Computed properties of Cd2Au (I4/mcm)

Cd2Au was modelled from Na2Au (I4/mcm) by replacing Na by Cd.

We optimised the atoms and lattice with plane-wave LDA, keeping the symmetry. For comparison we relaxed it with the machine-learned potential MACE-MPA-0 and r2SCAN.

Computing times, on virtual CPUs of a shared Intel Xeon (Granite Rapids) server
Method | k-points | One run
LDA | 8×8×8 | 55 s on 1 CPU
r2SCAN | 8×8×8 | 74 s on 1 CPU
MACE-MPA-0 | n/a | under 1 s on 1 CPU
One run is the wall time to compute the 6-atom cell from scratch, at fixed geometry with those k-points, plus any analysis of its bands, orbitals and charges, which differs between methods.

The density of states is a broadened average over interpolated bands, and can be 20% or more from the value at the Fermi level itself. LDA: This metal's shear constants change too much with the k-mesh or smearing to give.

Formation energy (eV/atom): LDA gives −0.115, MACE-MPA-0 gives −0.136, r2SCAN gives −0.145
Volume per atom (Å³): LDA gives 19.52, MACE-MPA-0 gives 21.70, r2SCAN gives 20.88
Density of states at E_F (states/eV per atom): LDA gives 0.35, r2SCAN gives 0.35
Highest phonon at Γ (cm⁻¹): LDA gives 198, MACE-MPA-0 gives 162

It has no band gap in LDA.

At 0 K, LDA finds it unstable against strain.

The crystal is tetragonal (I4/mcm). Its primitive cell in extended XYZ format, in Å:
6
Lattice="-3.3012 3.3012 2.6874 3.3012 -3.3012 2.6874 3.3012 3.3012 -2.6874" pbc="T T T"
Cd 2.29 1.012 0
Cd 2.29 -1.012 2.687
Cd 1.012 2.29 2.687
Cd 1.012 4.313 0
Au 0 0 4.031
Au 0 0 1.344